Relaxed structures: WMoS4

Hydrostatic pressure was applied to WMoS4. The atoms and the lattice relaxed at each pressure.

WMoS4 (Pmma), at 1 GPa, relaxed in PBE+D3(BJ):
{"group": "Pmma", "cell": {"a": 11.961, "b": 3.144, "c": 5.446}, "sites": [["Mo", "2e", 0.25, 0, 0.1676], ["S", "4i", 0.1187, 0, 0.8334], ["S", "4j", 0.1187, 0.5, 0.3334], ["W", "2f", 0.25, 0.5, 0.6658]]}

WMoS4 (Pmma), at 2 GPa, relaxed in PBE+D3(BJ):
{"group": "Pmma", "cell": {"a": 11.841, "b": 3.135, "c": 5.431}, "sites": [["Mo", "2e", 0.25, 0, 0.1676], ["S", "4i", 0.1173, 0, 0.8335], ["S", "4j", 0.1173, 0.5, 0.3334], ["W", "2f", 0.25, 0.5, 0.6658]]}

WMoS4 (Pmma), at 3 GPa, relaxed in PBE+D3(BJ):
{"group": "Pmma", "cell": {"a": 11.741, "b": 3.127, "c": 5.417}, "sites": [["Mo", "2e", 0.25, 0, 0.1676], ["S", "4i", 0.1161, 0, 0.8335], ["S", "4j", 0.1161, 0.5, 0.3333], ["W", "2f", 0.25, 0.5, 0.6658]]}

WMoS4 (Pmma), at 4 GPa, relaxed in PBE+D3(BJ):
{"group": "Pmma", "cell": {"a": 11.656, "b": 3.119, "c": 5.404}, "sites": [["Mo", "2e", 0.25, 0, 0.1675], ["S", "4i", 0.1151, 0, 0.8335], ["S", "4j", 0.1151, 0.5, 0.3333], ["W", "2f", 0.25, 0.5, 0.6658]]}
